Relaxed structures: HfPtS4

One point defect at a time was put into HfPtS4: Hf vacancy; Pt vacancy. The perfect cell has 36 atoms. Its lattice was held, and the atoms relaxed.

A neutral Hf vacancy in HfPtS4 (C2/m), 36-atom cell, relaxed in r2SCAN+D3(BJ) (VASP):
{"group": "C2/m", "cell": {"a": 13.444, "b": 10.732, "c": 11.887, "beta": 119.46}, "sites": [["Hf", "2b", 0, 0.5, 0], ["Hf", "4g", 0, 0.1652, 0], ["Hf", "4h", 0, 0.1485, 0.5], ["Pt", "4i", 0.0097, 0, 0.2629], ["Pt", "8j", 0.0231, 0.3366, 0.2703], ["S", "4i", 0.1001, 0.5, 0.8647], ["S", "4i", 0.1271, 0, 0.159], ["S", "4i", 0.1322, 0, 0.6629], ["S", "4i", 0.1461, 0.5, 0.3963], ["S", "8j", 0.069, 0.3572, 0.5972], ["S", "8j", 0.1066, 0.171, 0.8722], ["S", "8j", 0.1275, 0.3317, 0.1533], ["S", "8j", 0.131, 0.1647, 0.4013]]}

A neutral Hf vacancy in HfPtS4 (C2/m), 36-atom cell, relaxed in PBE+D3(BJ) (VASP):
{"group": "C2/m", "cell": {"a": 13.191, "b": 10.715, "c": 11.771, "beta": 119.71}, "sites": [["Hf", "2b", 0, 0.5, 0], ["Hf", "4g", 0, 0.1648, 0], ["Hf", "4h", 0, 0.1473, 0.5], ["Pt", "4i", 0.0097, 0, 0.2674], ["Pt", "8j", 0.0242, 0.3366, 0.2692], ["S", "4i", 0.1046, 0.5, 0.8672], ["S", "4i", 0.1309, 0, 0.1622], ["S", "4i", 0.1406, 0, 0.6623], ["S", "4i", 0.1509, 0.5, 0.3981], ["S", "8j", 0.0709, 0.358, 0.5988], ["S", "8j", 0.1097, 0.1705, 0.8714], ["S", "8j", 0.1329, 0.3311, 0.1534], ["S", "8j", 0.1358, 0.166, 0.4042]]}

A neutral Pt vacancy in HfPtS4 (C2/m), 36-atom cell, relaxed in r2SCAN+D3(BJ) (VASP):
{"group": "C2/m", "cell": {"a": 13.444, "b": 10.732, "c": 11.887, "beta": 119.46}, "sites": [["Hf", "4i", 0.0016, 0.5, 0.2669], ["Hf", "8j", 0.0006, 0.1647, 0.2284], ["Pt", "2c", 0, 0, 0.5], ["Pt", "4g", 0, 0.3305, 0], ["Pt", "4h", 0, 0.3347, 0.5], ["S", "4i", 0.113, 0.5, 0.1381], ["S", "4i", 0.1133, 0, 0.9252], ["S", "4i", 0.1158, 0, 0.3979], ["S", "4i", 0.1249, 0.5, 0.6374], ["S", "8j", 0.1102, 0.1677, 0.6392], ["S", "8j", 0.1236, 0.328, 0.4051], ["S", "8j", 0.1239, 0.338, 0.9053], ["S", "8j", 0.1358, 0.1885, 0.1486]]}

A neutral Pt vacancy in HfPtS4 (C2/m), 36-atom cell, relaxed in PBE+D3(BJ) (VASP):
{"group": "C2/m", "cell": {"a": 13.191, "b": 10.715, "c": 11.771, "beta": 119.71}, "sites": [["Hf", "4i", 0.0027, 0.5, 0.2715], ["Hf", "8j", 0.0006, 0.1651, 0.2237], ["Pt", "2c", 0, 0, 0.5], ["Pt", "4g", 0, 0.3308, 0], ["Pt", "4h", 0, 0.3353, 0.5], ["S", "4i", 0.1157, 0.5, 0.1401], ["S", "4i", 0.1178, 0, 0.3971], ["S", "4i", 0.1191, 0, 0.9302], ["S", "4i", 0.1307, 0.5, 0.6389], ["S", "8j", 0.1124, 0.168, 0.642], ["S", "8j", 0.1277, 0.34, 0.9062], ["S", "8j", 0.128, 0.326, 0.4064], ["S", "8j", 0.1422, 0.1864, 0.1495]]}
